Crystal record: K3Mn2Tl (Cmce)

The starting structure is that of KTl (Cmce), with the Tl on one of its sites replaced by Mn.

VASP relaxed the atoms and the lattice in PBE, with PBE PAW potentials (K_sv, Mn_pv, Tl_d), a 520 eV cutoff, Gaussian smearing of 0.1 eV and 3×3×3 k-points along the computed cell's own vectors. The spins are collinear and spin–orbit coupling is left out, so no moment has an orbital part. An atom's moment is the part within a sphere round it, so the atoms' moments needn't add up to the cell's. In a test, such moments on V to Ni lay typically 0.2 to 0.4 μB from measured ordered moments. In a test, a search of spin orders like the one below ended with antiparallel spins for three in four known antiferromagnets, and with parallel ones for seven in eight ferromagnets.

Computing times, on virtual CPUs of a shared Intel Xeon server
Method | k-points | Work | Runs | Total CPU time
PBE (VASP) | 3×3×3 | 1 cell of 24 atoms, relaxed | 5 | 7.1 h
A total includes any relaxation, mostly from another method's geometry, and further runs for band edges, spin states, other properties or references, whose cells and meshes can differ.

The PBE formation energy is against the pure elements, each relaxed by the same method, and has no fitted corrections. In a test on known compounds, such values lay typically 0.05 eV per atom from measured enthalpies, and over 0.18 in one case of ten.

The crystal is orthorhombic, Cmce (No. 64), with a = 14.897 Å, b = 14.914 Å, c = 8.603 Å. These and the sites are of the conventional cell, and the computed one has 24 atoms.

Element | Site | Position | Spin moment in PBE (μB)
K | 8e | 1/4, 0.2765, 1/4 | 0.00
K | 8d | 0.1819, 0, 0 | 0.01
K | 8f | 0, 0.2017, 0.0825 | 0.00
Mn | 16g | 0.4086, 0.0818, 0.0671 | 3.93
Tl | 8f | 0, 0.4380, 0.2266 | −0.06

Net spin moment of the 24-atom cell: PBE gives 35.05 μB
Formation energy: PBE gives 0.528 eV/atom
Volume: PBE gives 39.82 Å³ per atom

In PBE the state given has parallel spins, and no gap or one of under 0.1 eV. Its spins started with sizes of 4 μB on Mn. The crystal was first relaxed from a start with parallel spins, and two other patterns of signs were then tried at that geometry. The first state is the one given. The nearest other had antiparallel spins that cancel, and lay within 1 meV per atom of Mn of it, above or below. So small a difference leaves the true order open. The relaxation kept the symmetry of the atoms and their starting spins. Any distortions of under 0.02 Å were then averaged out.

As the formation energy is positive, the crystal is unstable against its elements in this method.